Computed properties of Y4Ru3Pd (P4/mmm)

This crystal was derived from Y4Rh3Pd (P4/mmm) by replacing Rh by Ru.

r2SCAN: meta-GGA DFT (our DFT code), gave the structure
HSE06: hybrid DFT (our DFT code), relaxed for itself
PBEsol: plane-wave DFT (our DFT code), relaxed for itself

Computing times, on virtual CPUs of a shared AMD EPYC server
Method | k-points | One run
r2SCAN (our DFT code) | 8×8×5 | 38 s on 1 CPU
PBEsol (our DFT code) | 8×8×5 | 26 s on 1 CPU
rMS-RPBEl (VASP) | 8×8×5 | not given
r2SCAN+SOC (our DFT code) | 8×8×5 | 52 s on 2 CPUs
HISS (our DFT code) | 7×7×4 | 49 s on 4 CPUs
HSE06 (our DFT code) | 7×7×4 | 46 s on 4 CPUs
One run is the wall time to compute the 8-atom cell from scratch, at fixed geometry with those k-points, plus any analysis of its bands, orbitals and charges, which differs between methods.

The resistivity is only the part that phonons cause in a perfect, ordered crystal, by the Boltzmann equation with harmonic phonons and no thermal expansion. In tests, half of 74 compounds measured 1.1 to 2 times r2SCAN's value, or 1.2 to 2.1 times PBEsol's, in part from their defects. A quarter measured more, carbides often several times as much, and a few about a third less than was computed. The mean over directions is the inverse of the mean conductivity, and is near a polycrystal's value. HSE06 tends to make a metal's bands too wide and its moments too large, so a GGA is often nearer to measurement.

The crystal is tetragonal (P4/mmm). Its primitive cell in JSON:
{"lattice_angstrom": [[4.8296, 0.0, 0.0], [0.0, 4.8296, 0.0], [0.0, 0.0, 6.8239]], "species": ["Y", "Y", "Y", "Y", "Ru", "Ru", "Ru", "Pd"], "fractional": [[0.0, 0.5, 0.2451], [0.0, 0.5, 0.7549], [0.5, 0.0, 0.2451], [0.5, 0.0, 0.7549], [0.0, 0.0, 0.0], [0.0, 0.0, 0.5], [0.5, 0.5, 0.0], [0.5, 0.5, 0.5]]}

Property | r2SCAN | HSE06 | PBEsol
Formation energy (eV/atom) | −0.499 | −0.610 | −0.426
Volume per atom (Å³) | 19.90 | 19.78 | 19.27
Resistivity from phonons at 300 K (mean over directions), in μΩ cm | 7.29 | n/a | 7.31
Bulk modulus (GPa) | n/a | 114 | 120

It has no band gap in r2SCAN. It has none in HISS or HSE06 either.

At 0 K, r2SCAN finds no imaginary vibration in a supercell of 144 atoms.